Relaxed structures: GeSiC2

One point defect at a time was put into GeSiC2: C vacancy (next to 3 Ge and 1 Si); Ge interstitial; O interstitial. The perfect cell has 32 atoms. Its lattice was held, and the atoms relaxed.

GeSiC2 (P63mc), relaxed in PBEsol (Quantum ESPRESSO):
{"group": "P6_3mc", "cell": {"a": 3.151, "c": 10.316}, "sites": [["C", "2a", 0, 0, 0.0054], ["C", "2b", "1/3", "2/3", 0.245], ["Ge", "2b", "1/3", "2/3", 0.4383], ["Si", "2a", 0, 0, 0.1874]]}

A neutral C vacancy (next to 3 Ge and 1 Si) in GeSiC2 (P63mc), 32-atom cell, relaxed in PBEsol (Quantum ESPRESSO):
{"group": "P3m1", "cell": {"a": 6.302, "c": 10.316}, "sites": [["C", "1a", 0, 0, 0.0053], ["C", "1b", "1/3", "2/3", 0.7448], ["C", "1c", "2/3", "1/3", 0.2452], ["C", "3d", 0.1667, 0.3334, 0.2455], ["C", "3d", 0.3327, 0.1664, 0.7432], ["C", "3d", 0.5001, 0.0002, 0.0052], ["C", "3d", 0.5009, 0.0018, 0.5059], ["Ge", "1b", "1/3", "2/3", 0.9384], ["Ge", "1c", "2/3", "1/3", 0.4377], ["Ge", "3d", 0.1641, 0.3282, 0.4406], ["Ge", "3d", 0.3329, 0.1664, 0.9378], ["Si", "1a", 0, 0, 0.1875], ["Si", "1a", 0, 0, 0.683], ["Si", "3d", 0.0002, 0.5001, 0.6871], ["Si", "3d", 0.0006, 0.5003, 0.1881]]}

A neutral Ge interstitial in GeSiC2 (P63mc), 32-atom cell, relaxed in PBEsol (Quantum ESPRESSO):
33
Lattice="6.3025 0 0 -3.1512 5.4581 0 0 0 10.316" pbc="T T T"
Si 3.06 5.04 1.697
Si 3.187 0.012 1.785
Si 4.626 2.686 1.76
Si 1.757 2.824 1.828
C -1.46 4.453 2.07
C 3.182 1.804 2.484
C 1.495 4.546 2.521
Ge 0.14 1.638 2.663
C -2.072 5.323 3.074
Ge 3.077 1.912 4.491
Ge 1.496 4.66 4.539
Ge -1.761 4.793 4.808
Ge -0.119 1.993 4.852
C 3.093 0.123 5.254
C 1.55 2.858 5.263
C 4.568 2.915 5.263
C 6.098 0.16 5.423
Si 3.109 0.117 7.106
Si 1.544 2.841 7.111
Si 4.64 2.856 7.116
Si 6.196 0.121 7.205
C 1.52 1.015 7.693
C 4.643 1.048 7.689
C -0.048 3.742 7.665
C 3.09 3.752 7.692
Ge 4.729 0.978 9.597
Ge 0.006 3.705 9.641
Ge 3.17 3.67 9.593
Ge 1.588 0.972 9.661
C -0.014 0.041 10.249
C 3.196 0.08 10.266
C -1.563 2.755 10.25
C 1.601 2.802 10.301

A neutral O interstitial in GeSiC2 (P63mc), 32-atom cell, relaxed in PBEsol (Quantum ESPRESSO):
33
Lattice="6.3025 0 0 -3.1512 5.4581 0 0 0 10.316" pbc="T T T"
C 4.693 2.667 0.039
C -0.024 5.353 0.015
C 3.105 5.395 0.057
Si 1.654 2.338 1.795
Si 0.009 0.072 1.934
Si 4.7 2.681 1.913
Si -0.016 5.325 1.891
C 3.226 1.586 2.488
C 0.032 1.873 2.5
O 2.271 3.668 2.462
C -1.601 4.52 2.515
C 1.577 4.872 2.675
Ge 3.105 1.816 4.47
Ge -0.003 1.852 4.496
Ge -1.615 4.548 4.507
Ge 1.512 4.671 4.619
C -0.007 0.04 5.226
C 4.69 2.718 5.171
C 1.558 2.788 5.168
C 3.062 0.038 5.259
Si 1.551 2.719 7.059
Si 4.692 2.701 7.058
Si -0.049 5.444 7.101
Si 3.127 5.45 7.084
C 1.538 0.892 7.671
C 4.691 0.885 7.675
C -0.034 3.606 7.656
C 3.125 3.622 7.668
Ge 1.543 0.799 9.625
Ge -0.027 3.542 9.644
Ge 4.688 0.849 9.665
Ge 3.121 3.576 9.666
C 1.555 2.61 10.297
